Relaxed structures: MoRhPt

Films of MoRhPt with (110) faces were cut to different thicknesses. Each has the bulk's composition, and bare surfaces. The in-plane lattice was held at the bulk's, and all atoms relaxed.

MoRhPt (I4mm), relaxed in r2SCAN+SOC:
{"group": "I4mm", "cell": {"a": 2.747, "c": 11.717}, "sites": [["Mo", "2a", 0, 0, 0.9989], ["Pt", "2a", 0, 0, 0.6665], ["Rh", "2a", 0, 0, 0.3436]]}

The (110) surface of MoRhPt (I4mm), 3.9 Å film, relaxed in r2SCAN:
6
Lattice="3.8868 0 0 -1.9434 5.8556 0 0 0 14.9338" pbc="T T F"
Pt 1.943 3.928 6.519
Rh 0 1.828 6.578
Mo 0 5.849 6.644
Mo 1.943 5.849 8.29
Rh 1.943 1.828 8.356
Pt 0 3.928 8.415

The (110) surface of MoRhPt (I4mm), 3.9 Å film, relaxed in PBEsol:
6
Lattice="3.8681 0 0 -1.9341 5.8153 0 0 0 14.9338" pbc="T T F"
Pt 1.934 3.885 6.535
Rh 0 1.831 6.583
Mo 0 5.81 6.641
Mo 1.934 5.81 8.293
Rh 1.934 1.831 8.351
Pt 0 3.885 8.399

The (110) surface of MoRhPt (I4mm), 3.9 Å film, relaxed in r2SCAN+SOC:
6
Lattice="3.8848 0 0 -1.9424 5.8588 0 0 0 14.9338" pbc="T T F"
Pt 1.942 3.919 6.528
Rh 0 1.841 6.581
Mo 0 5.852 6.645
Mo 1.942 5.852 8.289
Rh 1.942 1.841 8.353
Pt 0 3.919 8.406

The (110) surface of MoRhPt (I4mm), 5.8 Å film, relaxed in r2SCAN:
9
Lattice="3.8868 0 0 -1.9434 5.8556 0 0 0 16.8675" pbc="T T F"
Rh 0 1.787 6.536
Pt 1.943 3.939 6.515
Mo 1.943 0.048 6.59
Rh 1.943 1.818 8.434
Pt 0 3.912 8.434
Mo 1.943 5.828 8.434
Mo 1.943 0.048 10.277
Rh 0 1.787 10.332
Pt 1.943 3.939 10.352

The (110) surface of MoRhPt (I4mm), 5.8 Å film, relaxed in PBEsol:
9
Lattice="3.8681 0 0 -1.9341 5.8153 0 0 0 16.8675" pbc="T T F"
Pt 1.934 3.888 6.537
Mo 1.934 0.044 6.592
Rh 0 1.798 6.553
Rh 1.934 1.806 8.434
Pt 0 3.89 8.434
Mo 1.934 5.79 8.434
Mo 1.934 0.044 10.276
Rh 0 1.798 10.315
Pt 1.934 3.888 10.331

The (110) surface of MoRhPt (I4mm), 5.8 Å film, relaxed in r2SCAN+SOC:
9
Lattice="3.8848 0 0 -1.9424 5.8588 0 0 0 16.8675" pbc="T T F"
Rh 0 1.797 6.537
Pt 1.942 3.942 6.52
Mo 1.942 0.038 6.592
Rh 1.942 1.82 8.434
Pt 0 3.909 8.434
Mo 1.942 5.836 8.434
Mo 1.942 0.038 10.276
Rh 0 1.797 10.33
Pt 1.942 3.942 10.348

The (110) surface of MoRhPt (I4mm), 7.7 Å film, relaxed in r2SCAN:
12
Lattice="3.8868 0 0 -1.9434 5.8556 0 0 0 18.8013" pbc="T T F"
Rh 0 1.829 6.538
Pt 1.943 3.907 6.517
Mo 1.943 0.063 6.6
Mo 1.943 5.835 8.34
Rh 1.943 1.817 8.446
Pt 0 3.905 8.424
Rh 0 1.817 10.355
Pt 1.943 3.905 10.378
Mo 0 5.835 10.462
Mo 0 0.063 12.202
Rh 1.943 1.829 12.263
Pt 0 3.907 12.284

The (110) surface of MoRhPt (I4mm), 7.7 Å film, relaxed in PBEsol:
12
Lattice="3.8681 0 0 -1.9341 5.8153 0 0 0 18.8013" pbc="T T F"
Pt 1.934 3.871 6.538
Mo 1.934 0.056 6.612
Rh 0 1.822 6.555
Rh 1.934 1.812 8.446
Pt 0 3.878 8.427
Mo 1.934 5.798 8.359
Rh 0 1.812 10.355
Pt 1.934 3.878 10.375
Mo 0 5.798 10.442
Mo 0 0.056 12.189
Rh 1.934 1.822 12.246
Pt 0 3.871 12.263

The (110) surface of MoRhPt (I4mm), 7.7 Å film, relaxed in r2SCAN+SOC:
12
Lattice="3.8848 0 0 -1.9424 5.8588 0 0 0 18.8013" pbc="T T F"
Rh 0 1.84 6.542
Pt 1.942 3.903 6.526
Mo 1.942 0.055 6.604
Mo 1.942 5.841 8.338
Rh 1.942 1.821 8.443
Pt 0 3.905 8.424
Rh 0 1.821 10.359
Pt 1.942 3.905 10.378
Mo 0 5.841 10.463
Mo 0 0.055 12.198
Rh 1.942 1.84 12.259
Pt 0 3.903 12.275

The (110) surface of MoRhPt (I4mm), 9.7 Å film, relaxed in r2SCAN:
15
Lattice="3.8868 0 0 -1.9434 5.8556 0 0 0 20.7351" pbc="T T F"
Rh 0 1.823 6.522
Pt 1.943 3.9 6.515
Mo 1.943 0.078 6.596
Rh 1.943 1.822 8.439
Pt 0 3.906 8.42
Mo 1.943 5.829 8.359
Mo 1.943 0.018 10.368
Rh 0 1.807 10.368
Pt 1.943 3.917 10.368
Rh 1.943 1.822 12.296
Pt 0 3.906 12.315
Mo 1.943 5.829 12.376
Mo 1.943 0.078 14.139
Rh 0 1.823 14.213
Pt 1.943 3.9 14.22

The (110) surface of MoRhPt (I4mm), 9.7 Å film, relaxed in PBEsol:
15
Lattice="3.8681 0 0 -1.9341 5.8153 0 0 0 20.7351" pbc="T T F"
Rh 0 1.822 6.548
Pt 1.934 3.862 6.542
Mo 1.934 0.067 6.612
Rh 1.934 1.816 8.445
Pt 0 3.88 8.43
Mo 1.934 5.792 8.38
Mo 1.934 0.015 10.368
Rh 0 1.806 10.368
Pt 1.934 3.883 10.368
Rh 1.934 1.816 12.29
Pt 0 3.88 12.305
Mo 1.934 5.792 12.355
Mo 1.934 0.067 14.123
Rh 0 1.822 14.187
Pt 1.934 3.862 14.193

The (110) surface of MoRhPt (I4mm), 9.7 Å film, relaxed in r2SCAN+SOC:
15
Lattice="3.8848 0 0 -1.9424 5.8588 0 0 0 20.7351" pbc="T T F"
Rh 0 1.832 6.524
Pt 1.942 3.903 6.52
Mo 1.942 0.068 6.597
Rh 1.942 1.824 8.436
Pt 0 3.908 8.422
Mo 1.942 5.835 8.359
Mo 1.942 0.014 10.368
Rh 0 1.81 10.368
Pt 1.942 3.918 10.368
Rh 1.942 1.824 12.299
Pt 0 3.908 12.313
Mo 1.942 5.835 12.376
Mo 1.942 0.068 14.139
Rh 0 1.832 14.211
Pt 1.942 3.903 14.215
